Relaxed structures: BaBe2N2

In BaBe2N2, every Ba atom was replaced by Ca or Sr. Each began in the structure of BaBe2N2, and the atoms and the lattice relaxed within its symmetry.

BaBe2N2 (I4/mcm), relaxed in LDA (GPAW):
{"group": "I4/mcm", "cell": {"a": 5.616, "c": 8.208}, "sites": [["Ba", "4a", 0, 0, 0.25], ["Be", "8h", 0.1281, 0.3719, 0.5], ["N", "8h", 0.1665, 0.3335, 0]]}

BaBe2N2 (I4/mcm), relaxed in mBEEF (VASP):
{"group": "I4/mcm", "cell": {"a": 5.638, "c": 8.457}, "sites": [["Ba", "4a", 0, 0, 0.25], ["Be", "8h", 0.1283, 0.3717, 0.5], ["N", "8h", 0.1662, 0.3338, 0]]}

CaBe2N2 (I4/mcm), relaxed in LDA (GPAW):
{"group": "I4/mcm", "cell": {"a": 5.508, "c": 6.608}, "sites": [["Be", "8h", 0.1256, 0.3744, 0.5], ["Ca", "4a", 0, 0, 0.25], ["N", "8h", 0.1699, 0.3301, 0]]}

CaBe2N2 (I4/mcm), relaxed in mBEEF (VASP):
{"group": "I4/mcm", "cell": {"a": 5.535, "c": 6.979}, "sites": [["Be", "8h", 0.1261, 0.3739, 0.5], ["Ca", "4a", 0, 0, 0.25], ["N", "8h", 0.1693, 0.3307, 0]]}

SrBe2N2 (I4/mcm), relaxed in r2SCAN (VASP):
{"group": "I4/mcm", "cell": {"a": 5.6, "c": 7.581}, "sites": [["Be", "8h", 0.1272, 0.3728, 0.5], ["N", "8h", 0.1679, 0.3321, 0], ["Sr", "4a", 0, 0, 0.25]]}

SrBe2N2 (I4/mcm), relaxed in LDA (GPAW):
{"group": "I4/mcm", "cell": {"a": 5.569, "c": 7.33}, "sites": [["Be", "8h", 0.1266, 0.3734, 0.5], ["N", "8h", 0.1683, 0.3317, 0], ["Sr", "4a", 0, 0, 0.25]]}

SrBe2N2 (I4/mcm), relaxed in mBEEF (VASP):
{"group": "I4/mcm", "cell": {"a": 5.593, "c": 7.652}, "sites": [["Be", "8h", 0.1271, 0.3729, 0.5], ["N", "8h", 0.1678, 0.3322, 0], ["Sr", "4a", 0, 0, 0.25]]}

SrBe2N2 (I4/mcm), held on the lattice of BaBe2N2, relaxed in r2SCAN (VASP):
{"group": "I4/mcm", "cell": {"a": 5.645, "c": 8.433}, "sites": [["Be", "8h", 0.1293, 0.3707, 0.5], ["N", "8h", 0.167, 0.333, 0], ["Sr", "4a", 0, 0, 0.25]]}

SrBe2N2 (I4/mcm), held on the lattice of BaBe2N2, relaxed in PBEsol (VASP):
{"group": "I4/mcm", "cell": {"a": 5.642, "c": 8.268}, "sites": [["Be", "8h", 0.1289, 0.3711, 0.5], ["N", "8h", 0.1672, 0.3328, 0], ["Sr", "4a", 0, 0, 0.25]]}

SrBe2N2 (I4/mcm), held on the lattice of BaBe2N2, relaxed in LDA (GPAW):
{"group": "I4/mcm", "cell": {"a": 5.616, "c": 8.208}, "sites": [["Be", "8h", 0.1288, 0.3712, 0.5], ["N", "8h", 0.1672, 0.3328, 0], ["Sr", "4a", 0, 0, 0.25]]}

SrBe2N2 (I4/mcm), held on the lattice of BaBe2N2, relaxed in mBEEF (VASP):
{"group": "I4/mcm", "cell": {"a": 5.638, "c": 8.457}, "sites": [["Be", "8h", 0.129, 0.371, 0.5], ["N", "8h", 0.1669, 0.3331, 0], ["Sr", "4a", 0, 0, 0.25]]}

SrBe2N2 (I4/mcm), held on the lattice of BaBe2N2, relaxed in LAK (VASP):
{"group": "I4/mcm", "cell": {"a": 5.665, "c": 8.548}, "sites": [["Be", "8h", 0.1293, 0.3707, 0.5], ["N", "8h", 0.1668, 0.3332, 0], ["Sr", "4a", 0, 0, 0.25]]}
